Relaxed structures: Sb4Se3Te3

Sheets with different numbers of (001) layers were taken from layered Sb4Se3Te3, stacked as in the bulk. Indices refer to the conventional cell of the ordered crystal (P-1). Each sheet stands free in vacuum, and its atoms and in-plane lattice relaxed.

A sheet of Sb4Se3Te3 (P-1), 1 layer, relaxed in PBE+D3(BJ) (VASP):
10
Lattice="4.1196 0.0028 0 -0.0049 7.0924 0 0 0 20.6083" pbc="T T F"
Te 2.056 5.9 6.503
Se -0.002 2.325 6.922
Sb -0.003 4.724 8.297
Sb 2.059 1.127 8.433
Se 0 0 10.304
Te 2.057 3.548 10.304
Sb 2.056 5.968 12.175
Sb -0.002 2.369 12.312
Se -0.003 4.768 13.686
Te 2.059 1.195 14.105

A sheet of Sb4Se3Te3 (P-1), 2 layers, relaxed in PBE+D3(BJ) (VASP):
20
Lattice="4.1324 0.0028 0 -0.005 7.1057 0 0 0 31.1499" pbc="T T F"
Te 2.052 5.902 6.804
Se 4.121 2.296 7.239
Sb 4.119 4.712 8.575
Sb 2.056 1.107 8.754
Te 2.054 3.554 10.587
Se 4.117 7.074 10.623
Sb 2.052 5.948 12.509
Sb 4.121 2.354 12.552
Se 4.119 4.724 14.003
Te 2.055 1.218 14.375
Te 4.117 6.898 16.775
Se 2.053 3.392 17.147
Sb 4.12 2.168 18.641
Sb 2.051 5.763 18.598
Se 2.054 1.042 20.527
Te 4.118 4.562 20.563
Sb 4.116 7.009 22.396
Sb 2.053 3.404 22.575
Se 2.051 5.82 23.911
Te 4.12 2.214 24.346
